Trigonal Pb5SeTe4 from first principles

Pb5SeTe4 was modelled from Hg5SeTe4 (R3m) by replacing Hg by Pb.

Structure relaxed by r2SCAN in our DFT code. Also run on that structure: the hybrid HSE06 (VASP). Relaxed separately: PBEsol (our DFT code) and the machine-learned potential PET-OMat-S.

Computing times, on virtual CPUs of a shared Intel Xeon server
Method | k-points | One run
r2SCAN (our DFT code) | 6×6×6 | 3.3 min on 4 CPUs
PBEsol (our DFT code) | 6×6×6 | 2.9 min on 2 CPUs
MS-PBEl (VASP) | 6×6×6 | not given
r2SCAN+rVV10 (our DFT code) | 6×6×6 | 98 s on 4 CPUs
HSE06 (VASP) | 3×3×3 | not given
HISS (our DFT code) | 4×4×4 | 2.4 min on 8 CPUs
PET-OMat-S | n/a | 1.4 s on 1 CPU
One run is the wall time to compute the 10-atom cell from scratch, at fixed geometry with those k-points, plus any analysis of its bands, orbitals and charges, which differs between methods. Semilocal runs correct the energies, forces and stresses of HISS (our DFT code) for a coarse k-mesh, and a single run's time leaves them out.

The cell's proportions changed by 43% as it relaxed. A machine-learned potential finds that this structure, once disturbed, distorts and gains at least 68 meV per atom. Spin-orbit coupling is left out of the properties listed below, though the crystal holds Pb and Te.

The crystal is trigonal, R3m (No. 160, hexagonal axes), with a = 4.375 Å, c = 80.058 Å. Its sites are Se 3a (0, 0, 0.3482); Te 3a (0, 0, 0.1485), 3a (0, 0, 0.5499), 3a (0, 0, 0.7472), 3a (0, 0, 0.9512); Pb 3a (0, 0, 0.9977), 3a (0, 0, 0.1958), 3a (0, 0, 0.3930), 3a (0, 0, 0.5971), 3a (0, 0, 0.7944).

Property | r2SCAN | HSE06 | PBEsol | PET-OMat-S
Band gap (eV) | 0.75 | 0.98 | 0.29 | n/a
Formation energy (eV/atom) | −0.357 | n/a | −0.178 | −0.295
Volume per atom (Å³) | 44.23 | n/a | 41.99 | 45.01
Harmonic-mean electron mass (m_e) | 0.357 | n/a | n/a | n/a
Harmonic-mean hole mass (m_e) | 0.56 | n/a | n/a | n/a
Highest TO phonon at Γ (cm⁻¹) | 154 | n/a | 149 | 135

In r2SCAN the gap is indirect; the valence edge is mainly Te p; the conduction edge is mainly Pb p.

The polar vibrations of monochalcogenides of Ge, Sn or Pb are sensitive to the pseudopotential, the basis and, with a narrow gap or none, the k-mesh. Under one functional, two programs can differ on them by tens of cm⁻¹, and even on whether the cell is stable, so a difference between methods needn't come from the functional. At 0 K, r2SCAN finds a vibration that is very soft or unstable.